Crystal record: WIr5Al4 (P4/mmm)

The starting structure is a calculated one from the Alexandria database (agm006119580).

We optimised the atoms and lattice with plane-wave PBEsol, keeping the symmetry. For comparison we relaxed it with the hybrid HSE06.

Computing times, on virtual CPUs of a shared AMD EPYC server
Method | k-points | One run
PBEsol | 12×12×2 | 34 s on 1 CPU
r2SCAN | 12×12×2 | 60 s on 1 CPU
HSE06 | 11×11×2 | 52 s on 6 CPUs
HSE12+SOC | 11×11×2 | 2.2 min on 16 CPUs
One run is the wall time to compute the 10-atom cell from scratch, at fixed geometry with those k-points, plus any analysis of its bands, orbitals and charges, which differs between methods.

The resistivity is only the part that phonons cause in a perfect, ordered crystal, by the Boltzmann equation with harmonic phonons and no thermal expansion. In tests, half of 74 compounds measured 1.1 to 2 times r2SCAN's value, or 1.2 to 2.1 times PBEsol's, in part from their defects. A quarter measured more, carbides often several times as much, and a few about a third less than was computed. Spin-orbit coupling is left out, and can matter with Ir or W: in tests with Ta, W, Re, Ir and Pt, leaving it out put the resistivity 4 to 36% low. The mean over directions is the inverse of the mean conductivity, and is near a polycrystal's value. HSE06 tends to make a metal's bands too wide and its moments too large, so a GGA is often nearer to measurement.

The crystal is tetragonal (P4/mmm). Its primitive cell in POSCAR format:
WIr5Al4
1.0
2.8964 0 0
0 2.8964 0
0 0 16.2448
Al W Ir
4 1 5
Direct
0 0 0.2116
0 0 0.7884
0 0 0.4037
0 0 0.5963
0 0 0
0.5 0.5 0.5
0.5 0.5 0.1134
0.5 0.5 0.8866
0.5 0.5 0.3076
0.5 0.5 0.6924

Property | Method and value
Formation energy (eV/atom) | PBEsol gives −0.781, HSE06 gives −0.977
Volume per atom (Å³) | PBEsol gives 13.63, HSE06 gives 13.54
Resistivity from phonons at 300 K (mean over directions), in μΩ cm | PBEsol gives 10.45
Bulk modulus (GPa) | PBEsol gives 264

It has no band gap in PBEsol, and the states at the Fermi level are mainly Ir d and W d. It has none in HSE06 or HSE12+SOC either.

At 0 K, PBEsol finds no imaginary vibration in a supercell of 500 atoms, though r2SCAN in a DFT program finds an imaginary vibration in a supercell of 320 atoms, which may only come from too few k-points.